Crystal record: Ga3NBi2 (P4/mmm)

Ga3NBi2 was built from In3PSb2 (P4/mmm; itself made from InSb by substitution) by replacing Sb by Bi, then replacing In by Ga, then replacing P by N.

Method
r2SCAN: meta-GGA DFT (our DFT code), gave the structure
HSE06: hybrid DFT (our DFT code), relaxed for itself
PBEsol: plane-wave DFT (our DFT code), relaxed for itself
PET-OMAD-S: machine-learned potential, relaxed for itself

Computing times, on virtual CPUs of a shared Intel Xeon server
Method | k-points | One run
r2SCAN (our DFT code) | 12×12×3 | 76 s on 1 CPU
r2SCAN (VASP) | 12×12×3 | not given
PBEsol (our DFT code) | 12×12×3 | 60 s on 1 CPU
SCAN (VASP) | 12×12×3 | not given
HSE06 (our DFT code) | 10×10×3 | 73 s on 4 CPUs
PET-OMAD-S | n/a | under 1 s on 1 CPU
One run is the wall time to compute the 6-atom cell from scratch, at fixed geometry with those k-points, plus any analysis of its bands, orbitals and charges, which differs between methods.

A machine-learned potential finds that this structure, once disturbed, distorts and gains at least 453 meV per atom. HSE06 tends to make a metal's bands too wide and its moments too large, so a GGA is often nearer to measurement. The density of states is a broadened average over interpolated bands, and can be 20% or more from the value at the Fermi level itself. The k-mesh alone can make changes of about 3% in the density of states, so its trend here is hardly resolved.

Structure
The crystal is tetragonal (P4/mmm). Its primitive cell in extended XYZ format, in Å:
6
Lattice="3.0756 0 0 0 3.0756 0 0 0 13.1595" pbc="T T T"
N 1.538 1.538 6.58
Ga 0 0 0
Ga 0 0 5.348
Ga 0 0 7.811
Bi 1.538 1.538 2.641
Bi 1.538 1.538 10.519

Properties
Property | Method and value
Formation energy (eV/atom) | r2SCAN gives 0.625, HSE06 gives 0.637, PBEsol gives 0.465, PET-OMAD-S gives 0.476
Volume per atom (Å³) | r2SCAN gives 20.75, HSE06 gives 20.53, PBEsol gives 20.09, PET-OMAD-S gives 20.13
Density of states at E_F (states/eV per atom) | r2SCAN gives 0.42, HSE06 gives 0.39, PBEsol gives 0.45
Highest phonon at Γ (cm⁻¹) | HSE06 gives 255, PBEsol gives 241, PET-OMAD-S gives 236

It has no band gap in r2SCAN. It has none in HSE06 either.

Stability
At 0 K, PBEsol finds it unstable, with imaginary vibration at the zone centre (down to 279i cm⁻¹). In r2SCAN it is unstable against its elements.